Relaxed structures: Ge3N4

In Ge3N4, one N atom in 16 was replaced by C or O. All runs used one cell of 28 atoms, in which the atoms and the lattice relaxed.

Ge3N4 (I-43d), relaxed in PBE+D3(BJ) (CP2K):
{"group": "I-43d", "cell": {"a": 6.861}, "sites": [["Ge", "12b", 0, 0.25, 0.875], ["N", "16c", 0.0251, 0.0251, 0.0251]]}

C substituting for N in Ge3N4 (I-43d), 1 in 16, spin-polarized, relaxed in r2SCAN (our DFT code):
{"group": "R3", "cell": {"a": 9.702, "c": 11.726}, "sites": [["C", "3a", 0, 0, 0.7784], ["Ge", "9b", 0.1616, 0.7081, 0.4578], ["Ge", "9b", 0.1658, 0.4583, 0.7073], ["Ge", "9b", 0.1665, 0.4569, 0.2096], ["Ge", "9b", 0.1687, 0.709, 0.9581], ["N", "3a", 0, 0, 0.0208], ["N", "3a", 0, 0, 0.2795], ["N", "3a", 0, 0, 0.5362], ["N", "9b", 0.1456, 0.7983, 0.3237], ["N", "9b", 0.1473, 0.3484, 0.5746], ["N", "9b", 0.1478, 0.3522, 0.0738], ["N", "9b", 0.1493, 0.7931, 0.8234]]}

C substituting for N in Ge3N4 (I-43d), 1 in 16, spin-polarized, relaxed in PBE+D3(BJ) (CP2K):
{"group": "R3", "cell": {"a": 9.779, "c": 11.814}, "sites": [["C", "3a", 0, 0, 0.7778], ["Ge", "9b", 0.1625, 0.7079, 0.4576], ["Ge", "9b", 0.1655, 0.458, 0.7071], ["Ge", "9b", 0.166, 0.4565, 0.2095], ["Ge", "9b", 0.1683, 0.7087, 0.9579], ["N", "3a", 0, 0, 0.0182], ["N", "3a", 0, 0, 0.2777], ["N", "3a", 0, 0, 0.5357], ["N", "9b", 0.1474, 0.8014, 0.3245], ["N", "9b", 0.149, 0.3472, 0.5752], ["N", "9b", 0.1496, 0.3508, 0.0744], ["N", "9b", 0.1508, 0.7963, 0.824]]}

O substituting for N in Ge3N4 (I-43d), 1 in 16, relaxed in r2SCAN (our DFT code):
{"group": "R3", "cell": {"a": 9.702, "c": 11.814}, "sites": [["Ge", "9b", 0.1599, 0.7091, 0.458], ["Ge", "9b", 0.1663, 0.459, 0.708], ["Ge", "9b", 0.1668, 0.458, 0.2088], ["Ge", "9b", 0.1688, 0.7095, 0.9582], ["N", "3a", 0, 0, 0.024], ["N", "3a", 0, 0, 0.2788], ["N", "3a", 0, 0, 0.5318], ["N", "9b", 0.1465, 0.7968, 0.3232], ["N", "9b", 0.1475, 0.3509, 0.5744], ["N", "9b", 0.1479, 0.3519, 0.0742], ["N", "9b", 0.1493, 0.7962, 0.824], ["O", "3a", 0, 0, 0.7788]]}

O substituting for N in Ge3N4 (I-43d), 1 in 16, relaxed in PBE+D3(BJ) (CP2K):
{"group": "R3", "cell": {"a": 9.789, "c": 11.919}, "sites": [["Ge", "9b", 0.1595, 0.7093, 0.458], ["Ge", "9b", 0.1663, 0.4591, 0.708], ["Ge", "9b", 0.1669, 0.4579, 0.2087], ["Ge", "9b", 0.169, 0.7097, 0.9582], ["N", "3a", 0, 0, 0.0215], ["N", "3a", 0, 0, 0.2764], ["N", "3a", 0, 0, 0.5297], ["N", "9b", 0.1479, 0.8, 0.3239], ["N", "9b", 0.1489, 0.3491, 0.5753], ["N", "9b", 0.1495, 0.3503, 0.075], ["N", "9b", 0.1509, 0.7995, 0.8248], ["O", "3a", 0, 0, 0.7764]]}
